Relaxed structures: VMo3Cu4Al4

Hydrostatic pressure was applied to VMo3Cu4Al4. The atoms and the lattice relaxed at each pressure.

VMo3Cu4Al4 (I4mm), relaxed in HSE06:
{"group": "I4mm", "cell": {"a": 4.427, "c": 17.105}, "sites": [["Al", "2a", 0, 0, 0.1182], ["Al", "2a", 0, 0, 0.6188], ["Al", "4b", 0, 0.5, 0.3813], ["Cu", "2a", 0, 0, 0.4581], ["Cu", "2a", 0, 0, 0.9579], ["Cu", "4b", 0, 0.5, 0.0417], ["Mo", "2a", 0, 0, 0.2885], ["Mo", "4b", 0, 0.5, 0.2134], ["V", "2a", 0, 0, 0.7856]]}

VMo3Cu4Al4 (I4mm), at 4 GPa, relaxed in r2SCAN:
{"group": "I4mm", "cell": {"a": 4.397, "c": 16.819}, "sites": [["Al", "2a", 0, 0, 0.1153], ["Al", "2a", 0, 0, 0.6163], ["Al", "4b", 0, 0.5, 0.3841], ["Cu", "2a", 0, 0, 0.4594], ["Cu", "2a", 0, 0, 0.9585], ["Cu", "4b", 0, 0.5, 0.0405], ["Mo", "2a", 0, 0, 0.2897], ["Mo", "4b", 0, 0.5, 0.2126], ["V", "2a", 0, 0, 0.7864]]}

VMo3Cu4Al4 (I4mm), at 4 GPa, relaxed in PBEsol:
{"group": "I4mm", "cell": {"a": 4.385, "c": 16.702}, "sites": [["Al", "2a", 0, 0, 0.1154], ["Al", "2a", 0, 0, 0.6163], ["Al", "4b", 0, 0.5, 0.384], ["Cu", "2a", 0, 0, 0.4593], ["Cu", "2a", 0, 0, 0.9584], ["Cu", "4b", 0, 0.5, 0.0406], ["Mo", "2a", 0, 0, 0.2898], ["Mo", "4b", 0, 0.5, 0.2127], ["V", "2a", 0, 0, 0.7862]]}

VMo3Cu4Al4 (I4mm), at 4 GPa, relaxed in r2SCAN+SOC:
{"group": "I4mm", "cell": {"a": 4.397, "c": 16.819}, "sites": [["Al", "2a", 0, 0, 0.1153], ["Al", "2a", 0, 0, 0.6163], ["Al", "4b", 0, 0.5, 0.384], ["Cu", "2a", 0, 0, 0.4594], ["Cu", "2a", 0, 0, 0.9586], ["Cu", "4b", 0, 0.5, 0.0404], ["Mo", "2a", 0, 0, 0.2898], ["Mo", "4b", 0, 0.5, 0.2126], ["V", "2a", 0, 0, 0.7864]]}

VMo3Cu4Al4 (I4mm), at 4 GPa, relaxed in HSE06:
{"group": "I4mm", "cell": {"a": 4.394, "c": 16.951}, "sites": [["Al", "2a", 0, 0, 0.1176], ["Al", "2a", 0, 0, 0.6183], ["Al", "4b", 0, 0.5, 0.3819], ["Cu", "2a", 0, 0, 0.4584], ["Cu", "2a", 0, 0, 0.958], ["Cu", "4b", 0, 0.5, 0.0414], ["Mo", "2a", 0, 0, 0.2889], ["Mo", "4b", 0, 0.5, 0.2131], ["V", "2a", 0, 0, 0.786]]}

VMo3Cu4Al4 (I4mm), at 8 GPa, relaxed in r2SCAN:
{"group": "I4mm", "cell": {"a": 4.366, "c": 16.704}, "sites": [["Al", "2a", 0, 0, 0.115], ["Al", "2a", 0, 0, 0.616], ["Al", "4b", 0, 0.5, 0.3843], ["Cu", "2a", 0, 0, 0.4596], ["Cu", "2a", 0, 0, 0.9586], ["Cu", "4b", 0, 0.5, 0.0403], ["Mo", "2a", 0, 0, 0.2901], ["Mo", "4b", 0, 0.5, 0.2124], ["V", "2a", 0, 0, 0.7867]]}

VMo3Cu4Al4 (I4mm), at 8 GPa, relaxed in PBEsol:
{"group": "I4mm", "cell": {"a": 4.353, "c": 16.596}, "sites": [["Al", "2a", 0, 0, 0.1151], ["Al", "2a", 0, 0, 0.6161], ["Al", "4b", 0, 0.5, 0.3842], ["Cu", "2a", 0, 0, 0.4595], ["Cu", "2a", 0, 0, 0.9584], ["Cu", "4b", 0, 0.5, 0.0405], ["Mo", "2a", 0, 0, 0.2902], ["Mo", "4b", 0, 0.5, 0.2124], ["V", "2a", 0, 0, 0.7866]]}

VMo3Cu4Al4 (I4mm), at 8 GPa, relaxed in r2SCAN+SOC:
{"group": "I4mm", "cell": {"a": 4.365, "c": 16.707}, "sites": [["Al", "2a", 0, 0, 0.115], ["Al", "2a", 0, 0, 0.6161], ["Al", "4b", 0, 0.5, 0.3843], ["Cu", "2a", 0, 0, 0.4597], ["Cu", "2a", 0, 0, 0.9586], ["Cu", "4b", 0, 0.5, 0.0403], ["Mo", "2a", 0, 0, 0.2902], ["Mo", "4b", 0, 0.5, 0.2123], ["V", "2a", 0, 0, 0.7868]]}

VMo3Cu4Al4 (I4mm), at 8 GPa, relaxed in HSE06:
{"group": "I4mm", "cell": {"a": 4.363, "c": 16.815}, "sites": [["Al", "2a", 0, 0, 0.1171], ["Al", "2a", 0, 0, 0.6178], ["Al", "4b", 0, 0.5, 0.3823], ["Cu", "2a", 0, 0, 0.4587], ["Cu", "2a", 0, 0, 0.9581], ["Cu", "4b", 0, 0.5, 0.0411], ["Mo", "2a", 0, 0, 0.2893], ["Mo", "4b", 0, 0.5, 0.2129], ["V", "2a", 0, 0, 0.7864]]}

VMo3Cu4Al4 (I4mm), at 16 GPa, relaxed in r2SCAN:
{"group": "I4mm", "cell": {"a": 4.309, "c": 16.513}, "sites": [["Al", "2a", 0, 0, 0.1145], ["Al", "2a", 0, 0, 0.6157], ["Al", "4b", 0, 0.5, 0.3846], ["Cu", "2a", 0, 0, 0.46], ["Cu", "2a", 0, 0, 0.9587], ["Cu", "4b", 0, 0.5, 0.04], ["Mo", "2a", 0, 0, 0.2908], ["Mo", "4b", 0, 0.5, 0.212], ["V", "2a", 0, 0, 0.7873]]}

VMo3Cu4Al4 (I4mm), at 16 GPa, relaxed in PBEsol:
{"group": "I4mm", "cell": {"a": 4.297, "c": 16.409}, "sites": [["Al", "2a", 0, 0, 0.1146], ["Al", "2a", 0, 0, 0.6158], ["Al", "4b", 0, 0.5, 0.3845], ["Cu", "2a", 0, 0, 0.4599], ["Cu", "2a", 0, 0, 0.9585], ["Cu", "4b", 0, 0.5, 0.0402], ["Mo", "2a", 0, 0, 0.2909], ["Mo", "4b", 0, 0.5, 0.212], ["V", "2a", 0, 0, 0.7872]]}

VMo3Cu4Al4 (I4mm), at 16 GPa, relaxed in r2SCAN+SOC:
{"group": "I4mm", "cell": {"a": 4.308, "c": 16.517}, "sites": [["Al", "2a", 0, 0, 0.1145], ["Al", "2a", 0, 0, 0.6157], ["Al", "4b", 0, 0.5, 0.3846], ["Cu", "2a", 0, 0, 0.46], ["Cu", "2a", 0, 0, 0.9587], ["Cu", "4b", 0, 0.5, 0.04], ["Mo", "2a", 0, 0, 0.2908], ["Mo", "4b", 0, 0.5, 0.2119], ["V", "2a", 0, 0, 0.7873]]}

VMo3Cu4Al4 (I4mm), at 16 GPa, relaxed in HSE06:
{"group": "I4mm", "cell": {"a": 4.309, "c": 16.589}, "sites": [["Al", "2a", 0, 0, 0.1163], ["Al", "2a", 0, 0, 0.6171], ["Al", "4b", 0, 0.5, 0.3829], ["Cu", "2a", 0, 0, 0.4591], ["Cu", "2a", 0, 0, 0.9583], ["Cu", "4b", 0, 0.5, 0.0407], ["Mo", "2a", 0, 0, 0.2899], ["Mo", "4b", 0, 0.5, 0.2125], ["V", "2a", 0, 0, 0.7869]]}
